Relaxed structures: Ca2Zn2SiGe

In Ca2Zn2SiGe, every Zn atom was replaced by Cu or Hg. Each began in the structure of Ca2Zn2SiGe, and the atoms and the lattice relaxed within its symmetry.

Ca2Zn2SiGe (P-6m2), relaxed in LDA (Quantum ESPRESSO):
{"group": "P-6m2", "cell": {"a": 4.164, "c": 7.875}, "sites": [["Ca", "2g", 0, 0, 0.2488], ["Ge", "1d", "1/3", "2/3", 0.5], ["Si", "1e", "2/3", "1/3", 0], ["Zn", "1c", "1/3", "2/3", 0], ["Zn", "1f", "2/3", "1/3", 0.5]]}

Ca2Zn2SiGe (P-6m2), relaxed in MS0 (VASP):
{"group": "P-6m2", "cell": {"a": 4.222, "c": 8.325}, "sites": [["Ca", "2g", 0, 0, 0.2485], ["Ge", "1d", "1/3", "2/3", 0.5], ["Si", "1e", "2/3", "1/3", 0], ["Zn", "1c", "1/3", "2/3", 0], ["Zn", "1f", "2/3", "1/3", 0.5]]}

Ca2Zn2SiGe (P-6m2), relaxed in HSE12+SOC (our DFT code):
{"group": "P-6m2", "cell": {"a": 4.265, "c": 8.259}, "sites": [["Ca", "2g", 0, 0, 0.2487], ["Ge", "1d", "1/3", "2/3", 0.5], ["Si", "1e", "2/3", "1/3", 0], ["Zn", "1c", "1/3", "2/3", 0], ["Zn", "1f", "2/3", "1/3", 0.5]]}

Ca2Cu2SiGe (P-6m2), relaxed in LDA (Quantum ESPRESSO):
{"group": "P-6m2", "cell": {"a": 4.039, "c": 7.997}, "sites": [["Ca", "2g", 0, 0, 0.2489], ["Cu", "1c", "1/3", "2/3", 0], ["Cu", "1f", "2/3", "1/3", 0.5], ["Ge", "1d", "1/3", "2/3", 0.5], ["Si", "1e", "2/3", "1/3", 0]]}

Ca2Cu2SiGe (P-6m2), relaxed in MS0 (VASP):
{"group": "P-6m2", "cell": {"a": 4.05, "c": 8.695}, "sites": [["Ca", "2g", 0, 0, 0.2469], ["Cu", "1c", "1/3", "2/3", 0], ["Cu", "1f", "2/3", "1/3", 0.5], ["Ge", "1d", "1/3", "2/3", 0.5], ["Si", "1e", "2/3", "1/3", 0]]}

Ca2Cu2SiGe (P-6m2), relaxed in r2SCAN (GPAW):
{"group": "P-6m2", "cell": {"a": 4.085, "c": 8.508}, "sites": [["Ca", "2g", 0, 0, 0.2476], ["Cu", "1c", "1/3", "2/3", 0], ["Cu", "1f", "2/3", "1/3", 0.5], ["Ge", "1d", "1/3", "2/3", 0.5], ["Si", "1e", "2/3", "1/3", 0]]}

Ca2Cu2SiGe (P-6m2), relaxed in HSE06 (our DFT code) (doubtful: it relaxed to a cell whose proportions differ from the given one's by over 8%):
{"group": "P-6m2", "cell": {"a": 4.063, "c": 8.807}, "sites": [["Ca", "2g", 0, 0, 0.2466], ["Cu", "1c", "1/3", "2/3", 0], ["Cu", "1f", "2/3", "1/3", 0.5], ["Ge", "1d", "1/3", "2/3", 0.5], ["Si", "1e", "2/3", "1/3", 0]]}

Ca2Cu2SiGe (P-6m2), relaxed in HSE12+SOC (our DFT code) (doubtful: it relaxed to a cell whose proportions differ from the given one's by over 8%):
{"group": "P-6m2", "cell": {"a": 4.064, "c": 8.799}, "sites": [["Ca", "2g", 0, 0, 0.2465], ["Cu", "1c", "1/3", "2/3", 0], ["Cu", "1f", "2/3", "1/3", 0.5], ["Ge", "1d", "1/3", "2/3", 0.5], ["Si", "1e", "2/3", "1/3", 0]]}

Ca2Hg2SiGe (P-6m2), unstable to distortion according to a learned potential, relaxed in LDA (Quantum ESPRESSO):
{"group": "P-6m2", "cell": {"a": 4.417, "c": 7.849}, "sites": [["Ca", "2g", 0, 0, 0.2487], ["Ge", "1d", "1/3", "2/3", 0.5], ["Hg", "1c", "1/3", "2/3", 0], ["Hg", "1f", "2/3", "1/3", 0.5], ["Si", "1e", "2/3", "1/3", 0]]}

Ca2Hg2SiGe (P-6m2), unstable to distortion according to a learned potential, relaxed in MS0 (VASP):
{"group": "P-6m2", "cell": {"a": 4.455, "c": 8.386}, "sites": [["Ca", "2g", 0, 0, 0.2479], ["Ge", "1d", "1/3", "2/3", 0.5], ["Hg", "1c", "1/3", "2/3", 0], ["Hg", "1f", "2/3", "1/3", 0.5], ["Si", "1e", "2/3", "1/3", 0]]}

Ca2Hg2SiGe (P-6m2), unstable to distortion according to a learned potential, relaxed in r2SCAN (GPAW):
{"group": "P-6m2", "cell": {"a": 4.491, "c": 8.246}, "sites": [["Ca", "2g", 0, 0, 0.249], ["Ge", "1d", "1/3", "2/3", 0.5], ["Hg", "1c", "1/3", "2/3", 0], ["Hg", "1f", "2/3", "1/3", 0.5], ["Si", "1e", "2/3", "1/3", 0]]}

Ca2Hg2SiGe (P-6m2), unstable to distortion according to a learned potential, relaxed in HSE06 (our DFT code):
{"group": "P-6m2", "cell": {"a": 4.487, "c": 8.296}, "sites": [["Ca", "2g", 0, 0, 0.2486], ["Ge", "1d", "1/3", "2/3", 0.5], ["Hg", "1c", "1/3", "2/3", 0], ["Hg", "1f", "2/3", "1/3", 0.5], ["Si", "1e", "2/3", "1/3", 0]]}

Ca2Hg2SiGe (P-6m2), unstable to distortion according to a learned potential, relaxed in HSE12+SOC (our DFT code):
{"group": "P-6m2", "cell": {"a": 4.449, "c": 8.36}, "sites": [["Ca", "2g", 0, 0, 0.2481], ["Ge", "1d", "1/3", "2/3", 0.5], ["Hg", "1c", "1/3", "2/3", 0], ["Hg", "1f", "2/3", "1/3", 0.5], ["Si", "1e", "2/3", "1/3", 0]]}

Ca2Cu2SiGe (P-6m2), held on the lattice of Ca2Zn2SiGe, relaxed in PBEsol (our DFT code):
{"group": "P-6m2", "cell": {"a": 4.217, "c": 8.043}, "sites": [["Ca", "2g", 0, 0, 0.2485], ["Cu", "1c", "1/3", "2/3", 0], ["Cu", "1f", "2/3", "1/3", 0.5], ["Ge", "1d", "1/3", "2/3", 0.5], ["Si", "1e", "2/3", "1/3", 0]]}

Ca2Cu2SiGe (P-6m2), held on the lattice of Ca2Zn2SiGe, relaxed in LDA (Quantum ESPRESSO):
{"group": "P-6m2", "cell": {"a": 4.164, "c": 7.873}, "sites": [["Ca", "2g", 0, 0, 0.2486], ["Cu", "1c", "1/3", "2/3", 0], ["Cu", "1f", "2/3", "1/3", 0.5], ["Ge", "1d", "1/3", "2/3", 0.5], ["Si", "1e", "2/3", "1/3", 0]]}

Ca2Cu2SiGe (P-6m2), held on the lattice of Ca2Zn2SiGe, relaxed in MS0 (VASP):
{"group": "P-6m2", "cell": {"a": 4.222, "c": 8.327}, "sites": [["Ca", "2g", 0, 0, 0.2477], ["Cu", "1c", "1/3", "2/3", 0], ["Cu", "1f", "2/3", "1/3", 0.5], ["Ge", "1d", "1/3", "2/3", 0.5], ["Si", "1e", "2/3", "1/3", 0]]}

Ca2Cu2SiGe (P-6m2), held on the lattice of Ca2Zn2SiGe, relaxed in r2SCAN (GPAW):
{"group": "P-6m2", "cell": {"a": 4.221, "c": 8.308}, "sites": [["Ca", "2g", 0, 0, 0.2487], ["Cu", "1c", "1/3", "2/3", 0], ["Cu", "1f", "2/3", "1/3", 0.5], ["Ge", "1d", "1/3", "2/3", 0.5], ["Si", "1e", "2/3", "1/3", 0]]}

Ca2Cu2SiGe (P-6m2), held on the lattice of Ca2Zn2SiGe, relaxed in HSE06 (our DFT code):
{"group": "P-6m2", "cell": {"a": 4.266, "c": 8.267}, "sites": [["Ca", "2g", 0, 0, 0.2437], ["Cu", "1c", "1/3", "2/3", 0], ["Cu", "1f", "2/3", "1/3", 0.5], ["Ge", "1d", "1/3", "2/3", 0.5], ["Si", "1e", "2/3", "1/3", 0]]}

Ca2Cu2SiGe (P-6m2), held on the lattice of Ca2Zn2SiGe, relaxed in HSE12+SOC (our DFT code):
{"group": "P-6m2", "cell": {"a": 4.265, "c": 8.263}, "sites": [["Ca", "2g", 0, 0, 0.243], ["Cu", "1c", "1/3", "2/3", 0], ["Cu", "1f", "2/3", "1/3", 0.5], ["Ge", "1d", "1/3", "2/3", 0.5], ["Si", "1e", "2/3", "1/3", 0]]}
